Al3GaPBi2Sb (Cm)

This crystal was built from In4PAs2Sb (I-42m; itself made from In2PAs by substitution) by replacing In by Ga, then replacing As by Bi, then replacing 75% of the Ga by Al in an ordered pattern.

The geometry is from PBEsol (VASP, 450 eV cutoff) under symmetry constraints. Single-point runs followed with the hybrid HSE06 (VASP) and LAK (VASP). Values from the machine-learned potential PET-MAD-S 1.6 follow a separate relaxation.

Computing times, on virtual CPUs of a shared server
Method | k-points | One run
PBEsol (VASP) | 6×6×6 | 2.9 min on 2 CPUs
LAK (VASP) | 6×6×6 | 7.3 min on 2 CPUs
HSE06 (VASP) | 3×3×3 | 4.9 min on 6 CPUs
PET-MAD-S 1.6 | n/a | under 1 s on 1 CPU
One run is the wall time to compute the 8-atom cell from scratch, at fixed geometry with those k-points, plus any analysis of its bands, orbitals and charges, which differs between methods.

Spin-orbit coupling is left out of the properties listed below, though the crystal holds Bi. The formation energy's elemental references include orthorhombic P.

Property | Method and value
Band gap (eV) | PBEsol gives 0.29, HSE06 gives 0.98, LAK gives 0.91
Formation energy (eV/atom) | PBEsol gives −0.068, PET-MAD-S 1.6 gives −0.179
Volume per atom (Å³) | PBEsol gives 27.84, PET-MAD-S 1.6 gives 28.11
Bulk modulus (GPa) | PET-MAD-S 1.6 gives 53

The PBEsol gap is so narrow that the bands may be crossed or inverted.

At 0 K, PET-MAD-S 1.6 finds no imaginary vibration in a supercell of 64 atoms. Its PBEsol energy of mixing from Ga4PBi2Sb and Al4PBi2Sb in the I-42m structure is +3 meV/atom.

data_Al3GaPBi2Sb
_symmetry_space_group_name_H-M 'Cm'
_symmetry_Int_Tables_number 8
_cell_length_a 8.566
_cell_length_b 8.566
_cell_length_c 7.428
_cell_angle_alpha 90
_cell_angle_beta 125.2
_cell_angle_gamma 90
loop_
_atom_site_label
_atom_site_fract_x
_atom_site_fract_y
_atom_site_fract_z
P1 0.4978 0 0.9989
Bi1 0.0001 0.251 0.5003
Al1 0.617 0 0.7741
Al2 0.1147 0.2713 0.229
Ga1 0.1527 0 0.767
Sb1 0.0028 0 0.0013